Relaxed structures: CuInSe2

In CuInSe2, one In atom in 8 was replaced by Mg or Tl. All runs used one cell of 32 atoms, in which the atoms and the lattice relaxed.

CuInSe2 (I-42d), relaxed in vdW-DF2 (VASP):
{"group": "I-42d", "cell": {"a": 6.065, "c": 12.183}, "sites": [["Cu", "4a", 0, 0, 0], ["In", "4b", 0, 0, 0.5], ["Se", "8d", 0.2212, 0.75, 0.125]]}

CuInSe2 (I-42d), relaxed in CAM-B3LYP (our DFT code):
{"group": "I-42d", "cell": {"a": 5.85, "c": 11.751}, "sites": [["Cu", "4a", 0, 0, 0], ["In", "4b", 0, 0, 0.5], ["Se", "8d", 0.2318, 0.75, 0.125]]}

Mg substituting for In in CuInSe2 (I-42d), 1 in 8, relaxed in r2SCAN (our DFT code):
{"group": "I-4", "cell": {"a": 8.167, "c": 23.393}, "sites": [["Cu", "4e", 0, 0, 0.2493], ["Cu", "4f", 0, 0.5, 0.501], ["Cu", "8g", 0.2472, 0.2515, 0.8755], ["In", "2b", 0, 0, 0.5], ["In", "2c", 0, 0.5, 0.25], ["In", "2d", 0, 0.5, 0.75], ["In", "8g", 0.2445, 0.7488, 0.8766], ["Mg", "2a", 0, 0, 0], ["Se", "8g", 0.0144, 0.7661, 0.6877], ["Se", "8g", 0.0149, 0.7646, 0.187], ["Se", "8g", 0.015, 0.2656, 0.4373], ["Se", "8g", 0.016, 0.2609, 0.9388]]}

Mg substituting for In in CuInSe2 (I-42d), 1 in 8, relaxed in PBEsol (our DFT code):
{"group": "I-4", "cell": {"a": 8.111, "c": 23.243}, "sites": [["Cu", "4e", 0, 0, 0.2492], ["Cu", "4f", 0, 0.5, 0.5008], ["Cu", "8g", 0.2477, 0.2517, 0.8755], ["In", "2b", 0, 0, 0.5], ["In", "2c", 0, 0.5, 0.25], ["In", "2d", 0, 0.5, 0.75], ["In", "8g", 0.2447, 0.7487, 0.8766], ["Mg", "2a", 0, 0, 0], ["Se", "8g", 0.0166, 0.7684, 0.6878], ["Se", "8g", 0.0171, 0.7667, 0.1869], ["Se", "8g", 0.0172, 0.2679, 0.4373], ["Se", "8g", 0.0182, 0.2632, 0.9389]]}

Mg substituting for In in CuInSe2 (I-42d), 1 in 8, relaxed in vdW-DF2 (VASP):
{"group": "I-4", "cell": {"a": 8.514, "c": 24.411}, "sites": [["Cu", "4e", 0, 0, 0.2501], ["Cu", "4f", 0, 0.5, 0.5015], ["Cu", "8g", 0.2447, 0.2505, 0.8764], ["In", "2b", 0, 0, 0.5], ["In", "2c", 0, 0.5, 0.25], ["In", "2d", 0, 0.5, 0.75], ["In", "8g", 0.2445, 0.75, 0.8767], ["Mg", "2a", 0, 0, 0], ["Se", "8g", 0.0143, 0.2568, 0.94], ["Se", "8g", 0.0145, 0.7648, 0.687], ["Se", "8g", 0.015, 0.2656, 0.4374], ["Se", "8g", 0.0151, 0.7651, 0.1872]]}

Mg substituting for In in CuInSe2 (I-42d), 1 in 8, relaxed in HSE06 (our DFT code):
{"group": "I-4", "cell": {"a": 8.217, "c": 23.396}, "sites": [["Cu", "4e", 0, 0, 0.249], ["Cu", "4f", 0, 0.5, 0.5016], ["Cu", "8g", 0.2474, 0.2521, 0.8754], ["In", "2b", 0, 0, 0.5], ["In", "2c", 0, 0.5, 0.25], ["In", "2d", 0, 0.5, 0.75], ["In", "8g", 0.2447, 0.7488, 0.8766], ["Mg", "2a", 0, 0, 0], ["Se", "8g", 0.0111, 0.7634, 0.6879], ["Se", "8g", 0.0119, 0.7614, 0.1869], ["Se", "8g", 0.0119, 0.2626, 0.4374], ["Se", "8g", 0.0134, 0.2587, 0.9384]]}

Tl substituting for In in CuInSe2 (I-42d), 1 in 8, relaxed in r2SCAN (our DFT code):
{"group": "I-4", "cell": {"a": 8.229, "c": 23.37}, "sites": [["Cu", "4e", 0, 0, 0.2483], ["Cu", "4f", 0, 0.5, 0.5008], ["Cu", "8g", 0.2475, 0.7513, 0.6257], ["In", "2b", 0, 0, 0.5], ["In", "2c", 0, 0.5, 0.25], ["In", "2d", 0, 0.5, 0.75], ["In", "8g", 0.2482, 0.2497, 0.6253], ["Se", "8g", 0.0143, 0.2647, 0.4376], ["Se", "8g", 0.0144, 0.7667, 0.6887], ["Se", "8g", 0.0145, 0.7634, 0.1869], ["Se", "8g", 0.0164, 0.2722, 0.9352], ["Tl", "2a", 0, 0, 0]]}

Tl substituting for In in CuInSe2 (I-42d), 1 in 8, relaxed in PBEsol (our DFT code):
{"group": "I-4", "cell": {"a": 8.172, "c": 23.207}, "sites": [["Cu", "4e", 0, 0, 0.2485], ["Cu", "4f", 0, 0.5, 0.5004], ["Cu", "8g", 0.2478, 0.7517, 0.6257], ["In", "2b", 0, 0, 0.5], ["In", "2c", 0, 0.5, 0.25], ["In", "2d", 0, 0.5, 0.75], ["In", "8g", 0.2484, 0.2499, 0.6253], ["Se", "8g", 0.0164, 0.2668, 0.4375], ["Se", "8g", 0.0166, 0.7687, 0.6886], ["Se", "8g", 0.0167, 0.7656, 0.187], ["Se", "8g", 0.0185, 0.2737, 0.9354], ["Tl", "2a", 0, 0, 0]]}

Tl substituting for In in CuInSe2 (I-42d), 1 in 8, relaxed in vdW-DF2 (VASP):
{"group": "I-4", "cell": {"a": 8.593, "c": 24.448}, "sites": [["Cu", "4e", 0, 0, 0.2481], ["Cu", "4f", 0, 0.5, 0.501], ["Cu", "8g", 0.2475, 0.7506, 0.6257], ["In", "2b", 0, 0, 0.5], ["In", "2c", 0, 0.5, 0.25], ["In", "2d", 0, 0.5, 0.75], ["In", "8g", 0.2477, 0.2493, 0.6254], ["Se", "8g", 0.014, 0.7628, 0.1869], ["Se", "8g", 0.014, 0.2642, 0.4376], ["Se", "8g", 0.0143, 0.7667, 0.689], ["Se", "8g", 0.0158, 0.2739, 0.9346], ["Tl", "2a", 0, 0, 0]]}

Tl substituting for In in CuInSe2 (I-42d), 1 in 8, relaxed in HSE06 (our DFT code):
{"group": "I-4", "cell": {"a": 8.251, "c": 23.466}, "sites": [["Cu", "4e", 0, 0, 0.2488], ["Cu", "4f", 0, 0.5, 0.5005], ["Cu", "8g", 0.2484, 0.7514, 0.6256], ["In", "2b", 0, 0, 0.5], ["In", "2c", 0, 0.5, 0.25], ["In", "2d", 0, 0.5, 0.75], ["In", "8g", 0.2489, 0.2494, 0.6253], ["Se", "8g", 0.011, 0.2613, 0.4376], ["Se", "8g", 0.0111, 0.7604, 0.1872], ["Se", "8g", 0.0111, 0.7625, 0.6883], ["Se", "8g", 0.0125, 0.2665, 0.9358], ["Tl", "2a", 0, 0, 0]]}

Tl substituting for In in CuInSe2 (I-42d), 1 in 8, relaxed in CAM-B3LYP (our DFT code):
{"group": "I-4", "cell": {"a": 8.276, "c": 23.547}, "sites": [["Cu", "4e", 0, 0, 0.2491], ["Cu", "4f", 0, 0.5, 0.5003], ["Cu", "8g", 0.2489, 0.7511, 0.6255], ["In", "2b", 0, 0, 0.5], ["In", "2c", 0, 0.5, 0.25], ["In", "2d", 0, 0.5, 0.75], ["In", "8g", 0.249, 0.2492, 0.6253], ["Se", "8g", 0.0087, 0.7582, 0.1873], ["Se", "8g", 0.0087, 0.2589, 0.4375], ["Se", "8g", 0.0089, 0.7599, 0.6882], ["Se", "8g", 0.0097, 0.2637, 0.936], ["Tl", "2a", 0, 0, 0]]}
